Relaxed structures: LiTi2S4

One point defect at a time was put into LiTi2S4: S-on-Li antisite; Ti-on-Li antisite; Ti vacancy. The perfect cell has 28 atoms. Its lattice was held, and the atoms relaxed.

LiTi2S4 (Fd-3m), relaxed in PBEsol (GPAW):
{"group": "Fd-3m", "origin": 2, "cell": {"a": 10.041}, "sites": [["Li", "8b", 0.125, 0.125, 0.625], ["S", "32e", 0.0078, 0.0078, 0.2422], ["Ti", "16c", 0, 0, 0]]}

A neutral S-on-Li antisite in LiTi2S4 (Fd-3m), 28-atom cell, relaxed in PBEsol (GPAW):
28
Lattice="5.0203 0 5.0203 5.0203 0 -5.0203 0 10.0407 0" pbc="T T T"
S 3.85 6.155 -3.831
Ti 6.273 6.448 -3.745
S 6.356 8.775 -3.673
Li 2.487 7.427 -2.478
S 7.227 3.142 -2.332
S 3.762 3.622 -1.386
S 6.381 6.331 -1.343
S 8.707 8.752 -1.321
Ti 3.832 1.137 -1.174
S 6.187 1.12 -1.184
Ti 8.801 6.407 -1.227
S 3.832 8.782 -1.168
Ti 6.243 8.801 -1.207
S 1.176 6.095 -1.144
Li 10.035 0.035 0.004
Li 4.993 5.028 -0.025
S 1.155 3.898 1.021
Ti 6.199 1.138 1.169
S 3.83 1.153 1.188
S 6.366 3.625 1.222
Ti 8.76 3.654 1.219
S 6.2 8.785 1.198
Ti 3.786 8.803 1.255
S 8.688 1.272 1.35
S 3.673 6.347 1.361
Ti 6.41 3.579 3.587
S 6.376 1.247 3.654
S 3.984 3.888 3.851

A neutral Ti-on-Li antisite in LiTi2S4 (Fd-3m), 28-atom cell, relaxed in PBEsol (GPAW):
{"group": "P-4m2", "cell": {"a": 7.1, "c": 10.041}, "sites": [["Li", "1c", 0.5, 0.5, 0.5], ["Li", "2g", 0, 0.5, 0.2642], ["S", "4j", 0, 0.2274, 0.3809], ["S", "4j", 0, 0.2643, 0.8693], ["S", "4k", 0.2363, 0.5, 0.639], ["S", "4k", 0.2541, 0.5, 0.1234], ["Ti", "1a", 0, 0, 0], ["Ti", "4j", 0, 0.2598, 0.6156], ["Ti", "4k", 0.2749, 0.5, 0.8878]]}

A neutral Ti vacancy in LiTi2S4 (Fd-3m), 28-atom cell, relaxed in PBEsol (GPAW):
{"group": "P2/m", "cell": {"a": 7.1, "b": 7.1, "c": 10.041, "beta": 90.0}, "sites": [["Li", "2m", 0.2402, 0, 0.3786], ["Li", "2n", 0.2536, 0.5, 0.1186], ["S", "2m", 0.0341, 0, 0.7422], ["S", "2m", 0.4924, 0, 0.7567], ["S", "2n", 0.0175, 0.5, 0.7427], ["S", "2n", 0.4862, 0.5, 0.7388], ["S", "4o", 0.2502, 0.27, 0.5078], ["S", "4o", 0.2556, 0.2303, 0.9875], ["Ti", "1d", 0.5, 0, 0], ["Ti", "1f", 0, 0.5, 0.5], ["Ti", "1h", 0.5, 0.5, 0.5], ["Ti", "4o", 0.2494, 0.2435, 0.762]]}
